Relaxed structures: TeO2

One point defect at a time was put into TeO2: O vacancy; Te vacancy. The perfect cell has 24 atoms. Its lattice was held, and the atoms relaxed.

A neutral O vacancy in TeO2 (P41212), 24-atom cell, relaxed in PBEsol (GPAW):
23
Lattice="-4.8123 4.8123 0 -4.8123 -4.8123 0 4.8123 0 7.4554" pbc="T T T"
O -7.922 -1.203 0.443
O -2.956 -1.101 0.543
O -4.059 -3.556 1.408
O -4.197 1.233 1.447
Te -2.476 -2.32 1.907
Te -2.545 2.482 1.873
O -6.038 -0.722 2.325
O -3.549 -1.675 3.329
O -3.642 3.051 3.306
Te -0.273 -0.224 3.588
Te -4.935 -0.088 3.729
O -1.693 -3.561 4.142
O -1.841 1.201 4.088
O -0.704 -1.171 5.22
O -0.714 3.608 5.176
Te -2.302 -2.489 5.602
Te -2.306 2.3 5.561
O -3.615 0.629 5.994
O 1.311 0.663 6.092
O -1.14 -3.068 7.012
O -1.196 1.659 6.975
Te 0.11 -4.683 7.443
Te 0.136 0.09 7.433

A neutral Te vacancy in TeO2 (P41212), 24-atom cell, relaxed in PBEsol (GPAW):
{"group": "C2", "cell": {"a": 16.39, "b": 6.806, "c": 6.806, "beta": 114.53}, "sites": [["O", "4c", 0.013, 0.6959, 0.8248], ["O", "4c", 0.0345, 0.2504, 0.3351], ["O", "4c", 0.0931, 0.0395, 0.0494], ["O", "4c", 0.1462, 0.9664, 0.5996], ["O", "4c", 0.1532, 0.4117, 0.0975], ["O", "4c", 0.163, 0.5703, 0.6317], ["O", "4c", 0.2145, 0.7782, 0.0066], ["O", "4c", 0.2306, 0.2555, 0.5017], ["Te", "2a", 0, 0.2342, 0], ["Te", "4c", 0.106, 0.7469, 0.0936], ["Te", "4c", 0.136, 0.2652, 0.6009], ["Te", "4c", 0.2362, 0.7869, 0.7462]]}
